Relaxed structures: CdZnSSe

In CdZnSSe, one Cd atom in 8 was replaced by Al or Ag. All runs used one cell of 32 atoms, in which the atoms and the lattice relaxed.

Al substituting for Cd in CdZnSSe (Pmm2), 1 in 8, relaxed in PBEsol (GPAW):
{"group": "Fmm2", "cell": {"a": 16.06, "b": 16.201, "c": 11.489}, "sites": [["Al", "4a", 0, 0, 0.4935], ["Cd", "4a", 0, 0, 0.9926], ["Cd", "8b", 0.25, 0.25, 0.4932], ["Cd", "8c", 0, 0.2495, 0.4942], ["Cd", "8d", 0.2494, 0, 0.9912], ["S", "8c", 0, 0.115, 0.3746], ["S", "8c", 0, 0.1258, 0.8631], ["S", "16e", 0.2474, 0.1247, 0.8619], ["Se", "8d", 0.1176, 0, 0.6264], ["Se", "8d", 0.1256, 0, 0.1372], ["Se", "16e", 0.1246, 0.2476, 0.1389], ["Zn", "16e", 0.1229, 0.1263, 0.7537], ["Zn", "16e", 0.1268, 0.1227, 0.259]]}

Ag substituting for Cd in CdZnSSe (Pmm2), 1 in 8, relaxed in PBEsol (GPAW):
{"group": "Fmm2", "cell": {"a": 15.826, "b": 16.129, "c": 11.62}, "sites": [["Ag", "4a", 0, 0, 0.4886], ["Cd", "4a", 0, 0, 0.9938], ["Cd", "8b", 0.25, 0.25, 0.4925], ["Cd", "8c", 0, 0.2467, 0.4919], ["Cd", "8d", 0.2449, 0, 0.4941], ["S", "8c", 0, 0.1232, 0.3627], ["S", "8c", 0, 0.1258, 0.8661], ["S", "16e", 0.2491, 0.1246, 0.3639], ["Se", "8d", 0.1196, 0, 0.6384], ["Se", "8d", 0.127, 0, 0.1364], ["Se", "16e", 0.1249, 0.249, 0.6376], ["Zn", "16e", 0.1237, 0.1253, 0.255], ["Zn", "16e", 0.1249, 0.124, 0.7568]]}
